Monoclinic Mg2Zn2Sn3HgTe8 from first principles

This crystal was built from MgCdHg2Te4 (I-42m) by replacing Cd by Zn, then replacing 75% of the Hg by Sn in an ordered pattern.

How was it computed?
VASP relaxed the cell in PBEsol, with PBE PAW potentials (Mg, Zn, Sn_d, Te, Hg), a 450 eV cutoff, Gaussian smearing of 0.1 eV. That geometry also served for the hybrid HSE06 (VASP). A copy was also relaxed with the machine-learned potential PET-OMAD-S.

Computing times, on virtual CPUs of a shared AMD EPYC server
Method | k-points | One run
PBEsol (VASP) | 4×4×4 | 3.6 min on 8 CPUs
HSE06 (VASP) | 4×4×4 | 34 min on 16 CPUs
PET-OMAD-S | n/a | under 1 s on 1 CPU
One run is the wall time to compute the 16-atom cell from scratch, at fixed geometry with those k-points, plus any analysis of its bands, orbitals and charges, which differs between methods. HSE06 (VASP) takes its exact exchange from every second k-point along each axis.

A machine-learned potential finds that this structure, once disturbed, distorts and gains at least 43 meV per atom. Spin-orbit coupling is left out of the properties listed below, though the crystal holds Hg and Te.

Where are the atoms?
data_Mg2Zn2Sn3HgTe8
_symmetry_space_group_name_H-M 'C2'
_symmetry_Int_Tables_number 5
_cell_length_a 9.204
_cell_length_b 13.605
_cell_length_c 9.192
_cell_angle_alpha 90
_cell_angle_beta 90.01
_cell_angle_gamma 90
loop_
_atom_site_label
_atom_site_fract_x
_atom_site_fract_y
_atom_site_fract_z
Mg1 0.2437 0.2501 0.2567
Zn1 0.2505 0.25 0.739
Te1 0.0068 0.6472 0.2488
Te2 0.0142 0.1368 0.7361
Te3 0.2622 0.3663 0.509
Te4 0.2527 0.8499 0.0119
Sn1 0 0.5044 0.5
Sn2 0 0.9954 0
Hg1 0 0.0007 0.5
Sn3 0 0.4991 0

What does the calculation predict?
Property | Method and value
Band gap (eV) | PBEsol gives 0.32, HSE06 gives 0.80
Formation energy (eV/atom) | PBEsol gives −0.246, PET-OMAD-S gives −0.254
Volume per atom (Å³) | PBEsol gives 35.97, PET-OMAD-S gives 36.01
Harmonic-mean hole mass (m_e) | PBEsol gives 0.41

In PBEsol the gap is indirect; the valence edge is mainly Te p and Sn s.

What is known of its stability?
At 0 K, PET-OMAD-S finds a vibration that is very soft or unstable.